Relaxed structures: Ge2SiN4

In Ge2SiN4, one Ge atom in 8 (site 2 of 4) was replaced by Al or Sb. All runs used one cell of 28 atoms, in which the atoms and the lattice relaxed.

Ge2SiN4 (Pm), relaxed in PBEsol (GPAW):
{"group": "Pm", "cell": {"a": 7.934, "b": 3.038, "c": 7.949, "beta": 119.83}, "sites": [["Ge", "1a", 0.7686, 0, 0.1745], ["Ge", "1a", 0.8281, 0, 0.5902], ["Ge", "1b", 0.2392, 0.5, 0.8339], ["Ge", "1b", 0.5904, 0.5, 0.7617], ["N", "1a", 0.04, 0, 0.334], ["N", "1a", 0.3041, 0, 0.9856], ["N", "1a", 0.6553, 0, 0.3289], ["N", "1a", 0.669, 0, 0.6954], ["N", "1b", 0.3259, 0.5, 0.6568], ["N", "1b", 0.3309, 0.5, 0.3033], ["N", "1b", 0.6935, 0.5, 0.0266], ["N", "1b", 0.9748, 0.5, 0.6658], ["Si", "1a", 0.4049, 0, 0.2385], ["Si", "1b", 0.1753, 0.5, 0.4048]]}

Al substituting for Ge (site 2 of 4) in Ge2SiN4 (Pm), 1 in 8, spin-polarized, relaxed in PBEsol (GPAW):
28
Lattice="0 -6.0622 0 7.9669 0 0 3.9835 3.0311 6.8975" pbc="T T T"
N 2.561 -4.547 0.199
N 2.545 -1.516 0.201
Ge 2.531 -3.018 1.208
Ge 2.531 -0.013 1.208
Si 5.695 -3.033 1.637
Si 5.695 0.002 1.637
N 6.544 -4.547 2.074
N 6.538 -1.516 2.08
N 4.06 -3.04 2.275
N 8.967 -3.031 2.306
N 4.06 0.009 2.275
N 8.967 0 2.306
Si 8.177 -4.547 2.798
Si 8.175 -1.516 2.785
Ge 3.756 -3.026 4.1
Ge 3.756 -0.005 4.1
N 7.969 -1.516 4.536
N 7.986 1.516 4.527
N 2.821 -1.516 4.552
N 2.868 1.516 4.587
N 5.423 -3.034 4.789
N 5.423 0.003 4.789
Ge 6.258 -1.516 5.266
Al 6.295 1.516 5.276
Ge 9.381 -1.516 5.745
Ge 9.384 1.516 5.726
N 9.469 -3.033 6.79
N 9.469 0.002 6.79

Sb substituting for Ge (site 2 of 4) in Ge2SiN4 (Pm), 1 in 8, relaxed in PBEsol (GPAW) (doubtful):
28
Lattice="0 -6.1523 0 7.9945 0 0.0688 4.0568 3.0761 6.8496" pbc="T T T"
N 2.787 -1.538 0.163
N 2.864 -4.614 0.253
Ge 2.691 -3.054 1.219
Ge 2.691 -0.023 1.219
Si 5.792 -3.075 1.631
Si 5.792 -0.002 1.631
N 6.65 -4.614 2.074
N 6.631 -1.538 2.062
N 4.193 -3.056 2.321
N 9.066 -3.064 2.252
N 4.193 -0.02 2.321
N 9.066 -0.012 2.252
Si 8.323 -4.614 2.725
Si 8.27 -1.538 2.771
Ge 3.709 -3.029 4.091
Ge 3.709 -0.047 4.091
N 2.65 -1.538 4.331
N 7.913 -1.538 4.507
N 2.872 1.538 4.468
N 8.143 1.538 4.463
Sb 6.209 1.538 5.061
N 5.107 -2.925 5.299
N 5.107 -0.151 5.299
Ge 6.272 -1.538 5.376
Ge 9.336 -1.538 5.732
Ge 9.469 1.538 5.745
N 9.607 -3.067 6.75
N 9.607 -0.009 6.75
